Relaxed structures: Mo3VS6Se2

One point defect at a time was put into Mo3VS6Se2: Mo-on-S antisite (site 2 of 3); Se vacancy; H interstitial. The perfect cell has 36 atoms. Its lattice was held, and the atoms relaxed.

Mo3VS6Se2 (P-6m2), spin-polarized, relaxed in r2SCAN+rVV10:
{"group": "P-6m2", "cell": {"a": 3.206, "c": 25.095}, "sites": [["Mo", "1b", 0, 0, 0.5], ["Mo", "2i", "2/3", "1/3", 0.2534], ["S", "2g", 0, 0, 0.1918], ["S", "2g", 0, 0, 0.3149], ["S", "2i", "2/3", "1/3", 0.4384], ["Se", "2i", "2/3", "1/3", 0.0644], ["V", "1a", 0, 0, 0]]}

A neutral Mo-on-S antisite (site 2 of 3) in Mo3VS6Se2 (P-6m2), 36-atom cell, spin-polarized, relaxed in r2SCAN+rVV10:
{"group": "P31m", "cell": {"a": 5.553, "c": 25.095}, "sites": [["Mo", "1a", 0, 0, 0.3368], ["Mo", "1a", 0, 0, 0.4949], ["Mo", "2b", "1/3", "2/3", 0.4939], ["Mo", "3c", 0, 0.3269, 0.2572], ["Mo", "3c", 0, 0.3333, 0.7446], ["S", "1a", 0, 0, 0.1961], ["S", "1a", 0, 0, 0.683], ["S", "1a", 0, 0, 0.8063], ["S", "2b", "1/3", "2/3", 0.1963], ["S", "2b", "1/3", "2/3", 0.3192], ["S", "2b", "1/3", "2/3", 0.683], ["S", "2b", "1/3", "2/3", 0.8063], ["S", "3c", 0, 0.3298, 0.4323], ["S", "3c", 0, 0.335, 0.5558], ["Se", "3c", 0, 0.3333, 0.9373], ["Se", "3c", 0, 0.3334, 0.0663], ["V", "1a", 0, 0, 0.0018], ["V", "2b", "1/3", "2/3", 0.0018]]}

A neutral Mo-on-S antisite (site 2 of 3) in Mo3VS6Se2 (P-6m2), 36-atom cell, spin-polarized, relaxed in rVV10:
{"group": "P31m", "cell": {"a": 5.626, "c": 25.08}, "sites": [["Mo", "1a", 0, 0, 0.3362], ["Mo", "1a", 0, 0, 0.4962], ["Mo", "2b", "1/3", "2/3", 0.4951], ["Mo", "3c", 0, 0.3264, 0.2567], ["Mo", "3c", 0, 0.3333, 0.7446], ["S", "1a", 0, 0, 0.1944], ["S", "1a", 0, 0, 0.6821], ["S", "1a", 0, 0, 0.8072], ["S", "2b", "1/3", "2/3", 0.1948], ["S", "2b", "1/3", "2/3", 0.3195], ["S", "2b", "1/3", "2/3", 0.6821], ["S", "2b", "1/3", "2/3", 0.8072], ["S", "3c", 0, 0.3295, 0.4326], ["S", "3c", 0, 0.3351, 0.558], ["Se", "3c", 0, 0.3333, 0.9356], ["Se", "3c", 0, 0.3334, 0.0668], ["V", "1a", 0, 0, 0.0013], ["V", "2b", "1/3", "2/3", 0.0013]]}

A neutral Se vacancy in Mo3VS6Se2 (P-6m2), 36-atom cell, spin-polarized, relaxed in r2SCAN+rVV10:
{"group": "P-62m", "cell": {"a": 5.553, "c": 25.095}, "sites": [["Mo", "2e", 0, 0, 0.2446], ["Mo", "3f", 0, 0.6667, 0], ["Mo", "4h", "1/3", "2/3", 0.2448], ["S", "2e", 0, 0, 0.0615], ["S", "4h", "1/3", "2/3", 0.0615], ["S", "6i", 0, 0.6663, 0.1832], ["S", "6i", 0, 0.6675, 0.3063], ["Se", "1b", 0, 0, 0.5], ["Se", "4h", "1/3", "2/3", 0.4284], ["V", "3g", 0, 0.5738, 0.5]]}

A neutral Se vacancy in Mo3VS6Se2 (P-6m2), 36-atom cell, spin-polarized, relaxed in rVV10:
{"group": "P-62m", "cell": {"a": 5.626, "c": 25.08}, "sites": [["Mo", "2e", 0, 0, 0.2444], ["Mo", "3f", 0, 0.6667, 0], ["Mo", "4h", "1/3", "2/3", 0.2447], ["S", "2e", 0, 0, 0.0624], ["S", "4h", "1/3", "2/3", 0.0624], ["S", "6i", 0, 0.6662, 0.1822], ["S", "6i", 0, 0.6678, 0.307], ["Se", "1b", 0, 0, 0.5], ["Se", "4h", "1/3", "2/3", 0.4274], ["V", "3g", 0, 0.5674, 0.5]]}

A neutral H interstitial in Mo3VS6Se2 (P-6m2), 36-atom cell, spin-polarized, relaxed in r2SCAN+rVV10:
{"group": "P-62m", "cell": {"a": 5.553, "c": 25.095}, "sites": [["H", "1b", 0, 0, 0.5], ["Mo", "3f", 0, "1/3", 0], ["Mo", "6i", 0, 0.6666, 0.2465], ["S", "6i", 0, 0.3332, 0.3081], ["S", "6i", 0, 0.3333, 0.185], ["S", "6i", 0, 0.6667, 0.0616], ["Se", "6i", 0, 0.6579, 0.4349], ["V", "3g", 0, 0.3238, 0.5]]}

A neutral H interstitial in Mo3VS6Se2 (P-6m2), 36-atom cell, spin-polarized, relaxed in rVV10:
{"group": "P-62m", "cell": {"a": 5.626, "c": 25.08}, "sites": [["H", "1b", 0, 0, 0.5], ["Mo", "3f", 0, "1/3", 0], ["Mo", "6i", 0, 0.6666, 0.2463], ["S", "6i", 0, 0.3331, 0.3088], ["S", "6i", 0, 0.3333, 0.1839], ["S", "6i", 0, 0.6667, 0.0624], ["Se", "6i", 0, 0.6574, 0.4338], ["V", "3g", 0, 0.3215, 0.5]]}
